Relaxed structures: InBP2

Films of InBP2 with (11-20) faces were cut to different thicknesses. Each has the bulk's composition, and bare surfaces. Indices refer to the conventional cell of the ordered crystal (R3m). The in-plane lattice was held at the bulk's, and all atoms relaxed.

The (11-20) surface of InBP2 (R3m), 3.6 Å film, relaxed in PBEsol (VASP):
8
Lattice="6.604 -0.0014 0 -1.9934 5.9619 0 0 0 14.8144" pbc="T T F"
P -0.454 5.356 6.064
P 3.289 1.904 6.825
In 5.469 3.182 7.089
B 1.072 5.951 7.067
In 6.466 0.201 7.725
B 2.069 2.97 7.747
P 2.292 4.884 7.99
P 0.543 2.375 8.751

The (11-20) surface of InBP2 (R3m), 5.4 Å film, relaxed in PBEsol (VASP):
12
Lattice="6.604 -0.0014 0 -1.9934 5.9619 0 0 0 16.6288" pbc="T T F"
P -0.541 5.622 6.144
In -1.01 3.213 6.482
P 3.426 1.912 7.2
B 2.904 0.006 7.356
P 0.358 2.232 8.314
B 2.13 2.924 8.314
P 2.21 4.892 8.314
In 4.655 5.702 8.314
B 2.904 0.006 9.273
P 3.426 1.912 9.429
In -1.01 3.213 10.147
P -0.541 5.622 10.485

The (11-20) surface of InBP2 (R3m), 7.3 Å film, relaxed in PBEsol (VASP):
16
Lattice="6.604 -0.0014 0 -1.9934 5.9619 0 0 0 18.4432" pbc="T T F"
P -0.433 5.503 5.953
In 5.442 3.17 6.669
P 3.132 2.002 6.782
B 3.053 0.03 7.05
In 4.633 5.877 8.031
P 2.188 5.029 8.333
P 0.429 2.322 8.379
B 2.305 2.89 8.418
B 1.308 5.871 10.026
P 3.184 2.048 10.111
P -0.568 5.303 10.064
In 5.629 2.896 10.412
B 2.056 3.011 11.393
P 2.136 4.983 11.662
In 6.438 0.189 11.774
P 0.563 2.522 12.49
